Crystal record: AlRhH6 (R-3m)

AlRhH6 was modelled from AcRhH6 (R-3m) by replacing Ac by Al.

We optimised the atoms and lattice with plane-wave r2SCAN in our DFT code, keeping the symmetry. For comparison we relaxed it with PBEsol (our DFT code), the machine-learned potential PET-OMat-S and revTPSS (VASP).

Computing times, on virtual CPUs of a shared AMD EPYC server
Method | k-points | One run
r2SCAN (our DFT code) | 9×9×9 | 19 s on 1 CPU
r2SCAN (VASP) | 9×9×9 | not given
PBEsol (our DFT code) | 9×9×9 | 18 s on 1 CPU
revTPSS (VASP) | 9×9×9 | not given
mTASK (VASP) | 9×9×9 | not given
HSE06 (VASP) | 8×8×8 | not given
PET-OMat-S | n/a | under 1 s on 1 CPU
One run is the wall time to compute the 8-atom cell from scratch, at fixed geometry with those k-points, plus any analysis of its bands, orbitals and charges, which differs between methods. HSE06 (VASP) takes its exact exchange from every second k-point along each axis.

A machine-learned potential finds that this structure, once disturbed, distorts and gains at least 320 meV per atom. The density of states is a broadened average over interpolated bands, and can be 20% or more from the value at the Fermi level itself.

data_AlRhH6
_symmetry_space_group_name_H-M 'R-3m'
_symmetry_Int_Tables_number 166
_cell_length_a 4.031
_cell_length_b 4.031
_cell_length_c 11.438
_cell_angle_alpha 90
_cell_angle_beta 90
_cell_angle_gamma 120
loop_
_atom_site_label
_atom_site_fract_x
_atom_site_fract_y
_atom_site_fract_z
H1 0.5176 0.0351 0.0806
Rh1 0 0 0.5
Al1 0 0 0

Property | Method and value
Formation energy (eV/atom) | r2SCAN gives 0.264, PBEsol gives 0.166, PET-OMat-S gives 0.231, revTPSS gives 0.359
Volume per atom (Å³) | r2SCAN gives 6.71, PBEsol gives 6.56, PET-OMat-S gives 6.87, revTPSS gives 6.70
Density of states at E_F (states/eV per atom) | r2SCAN gives 0.12, PBEsol gives 0.14, revTPSS gives 0.13
Highest phonon at Γ (cm⁻¹) | PBEsol gives 1962, PET-OMat-S gives 2025

It has no band gap in r2SCAN, and the states at the Fermi level are mainly H s, Al s and Rh d. It has none in HSE06 either. mTASK in the program VASP disagrees on the band gap, giving 0.36 eV.

At 0 K, PBEsol finds it unstable, with imaginary vibration at the zone centre (down to 1058i cm⁻¹). In r2SCAN it is unstable against its elements.